Relaxed structures from a DFT study of Al on B's site in BN (P63/mmc)

They can include metastable forms and reference structures, such as a clean host or a free molecule. Learned potentials proposed many of the starting structures, and made any amorphous part.

A periodic cell (AlB47N48, charge +1, net moment 1 μB), relaxed in DD-RSH-CAM:
96
Lattice="3.7508 -6.4965 6.5286 -7.5016 0 6.5286 -5.001 -8.662 0" pbc="T T T"
B -1.258 -5.064 1.624
N -3.749 -3.584 1.562
N -1.252 -3.615 1.593
B -2.502 -2.9 1.565
B 0.001 -2.902 1.597
N -2.514 -1.458 1.563
N 0.005 -1.453 1.636
B -1.266 -0.797 1.635
B -3.697 -9.421 1.685
B -2.458 -7.245 1.704
N -2.508 -5.781 1.697
B -3.755 -5.013 1.696
N -6.4 -8.019 1.888
N -3.622 -8.034 1.894
N -5.021 -5.62 1.888
Al -4.956 -7.193 2.642
N -4.999 -7.217 4.633
B -3.747 -12.272 4.904
N -2.498 -11.55 4.909
N -5 -11.547 4.903
B -7.511 -10.109 4.903
B -4.998 -10.112 4.903
B -2.489 -10.113 4.912
N -8.752 -9.383 4.891
N -6.252 -9.383 4.886
N -3.748 -9.385 4.91
N -1.247 -9.384 4.899
B -6.283 -7.958 4.861
B -3.712 -7.961 4.862
B -8.763 -7.942 4.902
B -1.238 -7.945 4.903
N -7.501 -7.218 4.885
N -2.497 -7.218 4.909
N 0.003 -7.217 4.896
B -7.508 -5.768 4.901
B -2.493 -5.771 4.906
B 0.003 -5.775 4.897
B -5.001 -5.731 4.864
N -1.25 -5.051 4.905
N 1.252 -5.052 4.903
N -6.251 -5.05 4.907
N -3.749 -5.05 4.911
B -6.253 -3.597 4.907
B -3.752 -3.599 4.911
B -1.25 -3.608 4.903
N -5.001 -2.885 4.9
N -2.5 -2.885 4.905
B -5.005 -1.441 4.897
N -6.256 -12.266 8.12
B -7.505 -11.549 8.112
B -5.013 -11.535 8.124
N -9.974 -10.143 8.096
N -7.491 -10.111 8.102
N -5.004 -10.096 8.104
N -2.52 -10.06 8.089
B -8.735 -9.394 8.104
B -6.25 -9.38 8.103
B -3.765 -9.357 8.09
B -1.254 -9.366 8.091
N -8.717 -7.95 8.102
N -6.243 -7.938 8.091
N -3.759 -7.921 8.09
N -1.257 -7.925 8.09
B -7.487 -7.219 8.104
B -5.005 -7.208 8.111
B -2.51 -7.207 8.101
B -0.017 -7.217 8.099
N -7.504 -5.777 8.126
N -5.009 -5.771 8.11
N -2.515 -5.77 8.114
N -0.037 -5.766 8.114
B -6.26 -5.054 8.121
B -3.761 -5.053 8.117
B -1.284 -5.04 8.117
N -6.252 -3.616 8.118
N -3.746 -3.619 8.108
B -4.992 -2.91 8.102
B -3.836 -13.683 8.178
N -3.76 -12.257 8.169
B -2.508 -11.484 8.211
B -7.504 -14.436 11.427
N -8.751 -13.714 11.425
N -6.252 -13.715 11.429
B -8.748 -12.273 11.431
B -6.253 -12.271 11.428
N -7.499 -11.55 11.425
N -4.999 -11.549 11.425
B -7.497 -10.108 11.421
B -5 -10.103 11.42
N -6.249 -9.383 11.413
N -3.75 -9.381 11.424
B -6.248 -7.941 11.415
B -3.75 -7.937 11.419
N -5 -7.217 11.419
N -2.5 -7.217 11.421
B -4.998 -5.774 11.418
